Relaxed structures: Hf2Zr5CN6

Biaxial strain was applied to Hf2Zr5CN6 in the (001) plane. Positive strain is tensile. Indices refer to the conventional cell of the ordered crystal (Cm). The atoms and the rest of the lattice relaxed, so that the only stress is the imposed one.

Hf2Zr5CN6 (Cm), -2.4% biaxial strain in the (001) plane, relaxed in PBEsol (VASP):
{"group": "Cm", "cell": {"a": 13.712, "b": 3.14, "c": 8.002, "beta": 111.48}, "sites": [["C", "2a", 0.0701, 0.5, 0.7145], ["Hf", "2a", 0.3561, 0.5, 0.0709], ["Hf", "2a", 0.4292, 0, 0.7844], ["N", "2a", 0.1435, 0, 0.4282], ["N", "2a", 0.2175, 0.5, 0.1448], ["N", "2a", 0.2892, 0, 0.8627], ["N", "2a", 0.3582, 0.5, 0.5771], ["N", "2a", 0.4264, 0, 0.2765], ["N", "2a", 0.4953, 0.5, 0.9964], ["Zr", "2a", 0.0005, 0, 0.5001], ["Zr", "2a", 0.0729, 0.5, 0.2141], ["Zr", "2a", 0.1418, 0, 0.928], ["Zr", "2a", 0.2129, 0.5, 0.6433], ["Zr", "2a", 0.2864, 0, 0.359]]}

Hf2Zr5CN6 (Cm), -1.2% biaxial strain in the (001) plane, relaxed in PBEsol (VASP):
{"group": "Cm", "cell": {"a": 13.881, "b": 3.179, "c": 7.945, "beta": 111.74}, "sites": [["C", "2a", 0.07, 0.5, 0.7144], ["Hf", "2a", 0.356, 0.5, 0.0709], ["Hf", "2a", 0.4296, 0, 0.7843], ["N", "2a", 0.1436, 0, 0.4281], ["N", "2a", 0.2178, 0.5, 0.1452], ["N", "2a", 0.2893, 0, 0.8625], ["N", "2a", 0.3582, 0.5, 0.5772], ["N", "2a", 0.4262, 0, 0.2762], ["N", "2a", 0.495, 0.5, 0.9965], ["Zr", "2a", 0.0006, 0, 0.4999], ["Zr", "2a", 0.073, 0.5, 0.2141], ["Zr", "2a", 0.1418, 0, 0.9284], ["Zr", "2a", 0.2126, 0.5, 0.6433], ["Zr", "2a", 0.2863, 0, 0.3591]]}

Hf2Zr5CN6 (Cm), +1.2% biaxial strain in the (001) plane, relaxed in PBEsol (VASP):
{"group": "Cm", "cell": {"a": 14.218, "b": 3.256, "c": 7.84, "beta": 112.29}, "sites": [["C", "2a", 0.0699, 0.5, 0.7143], ["Hf", "2a", 0.3557, 0.5, 0.0708], ["Hf", "2a", 0.4304, 0, 0.7841], ["N", "2a", 0.1437, 0, 0.4278], ["N", "2a", 0.2185, 0.5, 0.1461], ["N", "2a", 0.2896, 0, 0.8623], ["N", "2a", 0.3583, 0.5, 0.5772], ["N", "2a", 0.4259, 0, 0.2756], ["N", "2a", 0.4943, 0.5, 0.9967], ["Zr", "2a", 0.0009, 0, 0.4995], ["Zr", "2a", 0.0732, 0.5, 0.2141], ["Zr", "2a", 0.1417, 0, 0.929], ["Zr", "2a", 0.2118, 0.5, 0.6431], ["Zr", "2a", 0.286, 0, 0.3593]]}

Hf2Zr5CN6 (Cm), +2.4% biaxial strain in the (001) plane, relaxed in PBEsol (VASP):
{"group": "Cm", "cell": {"a": 14.387, "b": 3.295, "c": 7.795, "beta": 112.59}, "sites": [["C", "2a", 0.0698, 0.5, 0.7143], ["Hf", "2a", 0.3556, 0.5, 0.0707], ["Hf", "2a", 0.4308, 0, 0.784], ["N", "2a", 0.1437, 0, 0.4277], ["N", "2a", 0.2189, 0.5, 0.1466], ["N", "2a", 0.2897, 0, 0.8622], ["N", "2a", 0.3584, 0.5, 0.5771], ["N", "2a", 0.4257, 0, 0.2753], ["N", "2a", 0.494, 0.5, 0.9968], ["Zr", "2a", 0.0011, 0, 0.4993], ["Zr", "2a", 0.0733, 0.5, 0.2143], ["Zr", "2a", 0.1417, 0, 0.9293], ["Zr", "2a", 0.2114, 0.5, 0.643], ["Zr", "2a", 0.2859, 0, 0.3594]]}

Hf2Zr5CN6 (Cm), +2.4% biaxial strain in the (001) plane, other dimensions held, relaxed in PBEsol (VASP):
{"group": "Cm", "cell": {"a": 14.387, "b": 3.295, "c": 7.918, "beta": 112.49}, "sites": [["C", "2a", 0.0698, 0.5, 0.7144], ["Hf", "2a", 0.3557, 0.5, 0.0708], ["Hf", "2a", 0.4307, 0, 0.7838], ["N", "2a", 0.1437, 0, 0.4278], ["N", "2a", 0.2189, 0.5, 0.1463], ["N", "2a", 0.2898, 0, 0.8627], ["N", "2a", 0.3583, 0.5, 0.5774], ["N", "2a", 0.4257, 0, 0.275], ["N", "2a", 0.4939, 0.5, 0.9964], ["Zr", "2a", 0.0012, 0, 0.5], ["Zr", "2a", 0.0734, 0.5, 0.2144], ["Zr", "2a", 0.1416, 0, 0.9288], ["Zr", "2a", 0.2114, 0.5, 0.643], ["Zr", "2a", 0.2858, 0, 0.3592]]}
